Cubic Pt6MnO8 from first principles

This crystal was derived from Ni6MnO8 (Fm-3m) by replacing Ni by Pt.

Method
We optimised the atoms and lattice with plane-wave LDA in our DFT code, keeping the symmetry. We then ran PW91+U (VASP; U = 4 eV on Mn d, U = 5.3 eV on Ni d) on the result. For comparison we relaxed it with the machine-learned potential SevenNet-l3i5.

Computing times, on virtual CPUs of a shared Intel Xeon (Granite Rapids) server
Method | k-points | One run
LDA (our DFT code) | 7×7×7 | 94 s on 2 CPUs
PW91+U (VASP) | 7×7×7 | not given
r2SCAN (our DFT code) | 7×7×7 | 2.4 min on 2 CPUs
HSE03 (our DFT code) | 4×4×4 | 2.8 min on 4 CPUs
SevenNet-l3i5 | n/a | 1.2 s on 1 CPU
One run is the wall time to compute the 15-atom cell from scratch, at fixed geometry with those k-points, plus any analysis of its bands, orbitals and charges, which differs between methods.

A machine-learned potential finds that this structure, once disturbed, distorts and gains at least 451 meV per atom. The density of states is a broadened average over interpolated bands, and can be 20% or more from the value at the Fermi level itself. The formation energy's elemental references include antiferromagnetic fcc Mn. The spins were started parallel, and another order may lie lower.

Properties
Property | LDA | PW91+U | SevenNet-l3i5
Formation energy (eV/atom) | −0.084 | n/a | n/a
Spin moment per atom (μB) | 0.18 | 0.21 | n/a
Volume per atom (Å³) | 11.65 | n/a | 12.83
Density of states within 0.4 eV of E_F (states/eV per atom) | 0.65 | 0.55 | n/a

It has no band gap in LDA. In VASP, LDA gives a formation energy of −0.149 eV/atom.

Stability
At 0 K, SevenNet-l3i5 finds it unstable, with imaginary vibration at the zone centre (down to 369i cm⁻¹).

Structure
The crystal is cubic (Fm-3m). Its primitive cell in fractional coordinates:
a, b, c = 6.276, 6.276, 6.276 Å; α, β, γ = 60°, 60°, 60°
O 0.7847 0.7847 0.2153
O 0.7847 0.2153 0.7847
O 0.2153 0.7847 0.2153
O 0.7847 0.2153 0.2153
O 0.2153 0.7847 0.7847
O 0.2153 0.2153 0.7847
O 0.25 0.25 0.25
O 0.75 0.75 0.75
Mn 0 0 0
Pt 0 0 0.5
Pt 0 0.5 0
Pt 0.5 0 0.5
Pt 0.5 0 0
Pt 0 0.5 0.5
Pt 0.5 0.5 0